Relaxed structures: ScNi2Sb

Films of ScNi2Sb were cut with (10-10) or (11-20) faces. Each has the bulk's composition, and bare surfaces. Indices refer to the conventional cell of the ordered crystal (P63/mmc). The in-plane lattice was held at the bulk's, and all atoms relaxed.

ScNi2Sb (P63/mmc), relaxed in PBEsol:
{"group": "P6_3/mmc", "cell": {"a": 4.184, "c": 8.116}, "sites": [["Ni", "4f", "1/3", "2/3", 0.5909], ["Sb", "2a", 0, 0, 0], ["Sc", "2c", "1/3", "2/3", 0.25]]}

The (10-10) surface of ScNi2Sb (P63/mmc), 10.9 Å film, relaxed in r2SCAN:
24
Lattice="4.1941 0 0 0 8.2343 0 0 0 22.6634" pbc="T T F"
Ni 0 5.002 6.724
Ni 0 7.349 6.724
Sc 0 2.059 6.792
Sb 2.097 0.021 7.561
Sb 2.097 4.096 7.561
Ni 0 0.752 8.938
Ni 0 3.365 8.938
Sc 0 6.176 8.982
Sc 2.097 2.059 10.097
Ni 2.097 4.823 10.074
Ni 2.097 7.528 10.074
Sb 0 0 11.332
Sb 0 4.117 11.332
Ni 2.097 0.706 12.589
Ni 2.097 3.411 12.589
Sc 2.097 6.176 12.567
Sc 0 2.059 13.681
Ni 0 4.869 13.726
Ni 0 7.482 13.726
Sb 2.097 4.138 15.103
Sb 2.097 8.213 15.103
Ni 0 0.885 15.939
Ni 0 3.232 15.939
Sc 0 6.176 15.872

The (10-10) surface of ScNi2Sb (P63/mmc), 10.9 Å film, relaxed in PBEsol:
24
Lattice="4.1836 0 0 0 8.1165 0 0 0 22.6634" pbc="T T F"
Ni 0 4.916 6.723
Ni 0 7.258 6.723
Sc 0 2.029 6.784
Sb 2.092 0.022 7.582
Sb 2.092 4.036 7.582
Ni 0 0.744 8.944
Ni 0 3.314 8.944
Sc 0 6.087 8.978
Sc 2.092 2.029 10.104
Ni 2.092 4.76 10.075
Ni 2.092 7.415 10.075
Sb 0 0 11.332
Sb 0 4.058 11.332
Ni 2.092 0.702 12.588
Ni 2.092 3.356 12.588
Sc 2.092 6.087 12.56
Sc 0 2.029 13.685
Ni 0 4.802 13.72
Ni 0 7.373 13.72
Sb 2.092 4.08 15.081
Sb 2.092 8.094 15.081
Ni 0 0.858 15.94
Ni 0 3.2 15.94
Sc 0 6.087 15.879

The (11-20) surface of ScNi2Sb (P63/mmc), 10.5 Å film, relaxed in r2SCAN:
40
Lattice="8.2343 0 0 0 7.2644 0 0 0 21.3688" pbc="T T F"
Sb 0 3.632 6.342
Sb 4.117 3.632 6.342
Ni 0.789 1.219 6.623
Ni 3.328 1.219 6.623
Sc 6.176 1.197 6.618
Ni 4.907 6.045 6.623
Ni 7.445 6.045 6.623
Sc 2.059 6.068 6.618
Sb 0 0 8.612
Sb 4.117 0 8.612
Sc 2.059 2.455 8.562
Ni 4.857 2.457 8.556
Ni 7.494 2.457 8.556
Ni 0.74 4.808 8.556
Ni 3.377 4.808 8.556
Sc 6.176 4.81 8.562
Ni 0.754 1.22 10.684
Ni 3.363 1.22 10.684
Sc 6.176 1.245 10.684
Sb 0 3.632 10.684
Sb 4.117 3.632 10.684
Sc 2.059 6.02 10.684
Ni 4.871 6.045 10.684
Ni 7.48 6.045 10.684
Sb 0 0 12.756
Sb 4.117 0 12.756
Sc 2.059 2.455 12.807
Ni 4.857 2.457 12.812
Ni 7.494 2.457 12.812
Ni 0.74 4.808 12.812
Ni 3.377 4.808 12.812
Sc 6.176 4.81 12.807
Ni 0.789 1.219 14.746
Ni 3.328 1.219 14.746
Ni 4.907 6.045 14.746
Ni 7.445 6.045 14.746
Sc 6.176 1.197 14.751
Sc 2.059 6.068 14.751
Sb 0 3.632 15.027
Sb 4.117 3.632 15.027

The (11-20) surface of ScNi2Sb (P63/mmc), 10.5 Å film, relaxed in PBEsol:
40
Lattice="8.1165 0 0 0 7.2463 0 0 0 21.3688" pbc="T T F"
Sb 0 3.623 6.356
Sb 4.058 3.623 6.356
Ni 0.77 1.21 6.622
Ni 3.288 1.21 6.622
Sc 6.087 1.187 6.612
Ni 4.829 6.036 6.622
Ni 7.346 6.036 6.622
Sc 2.029 6.06 6.612
Sb 0 0 8.622
Sb 4.058 0 8.622
Sc 2.029 2.444 8.568
Ni 4.788 2.45 8.56
Ni 7.387 2.45 8.56
Ni 0.729 4.796 8.56
Ni 3.329 4.796 8.56
Sc 6.087 4.802 8.568
Ni 0.745 1.221 10.684
Ni 3.313 1.221 10.684
Sc 6.087 1.239 10.684
Sb 0 3.623 10.684
Sb 4.058 3.623 10.684
Sc 2.029 6.007 10.684
Ni 4.804 6.026 10.684
Ni 7.371 6.026 10.684
Sb 0 0 12.747
Sb 4.058 0 12.747
Sc 2.029 2.444 12.801
Ni 4.788 2.45 12.809
Ni 7.387 2.45 12.809
Ni 0.729 4.796 12.809
Ni 3.329 4.796 12.809
Sc 6.087 4.802 12.801
Ni 0.77 1.21 14.746
Ni 3.288 1.21 14.746
Ni 4.829 6.036 14.746
Ni 7.346 6.036 14.746
Sc 6.087 1.187 14.757
Sc 2.029 6.06 14.757
Sb 0 3.623 15.012
Sb 4.058 3.623 15.012
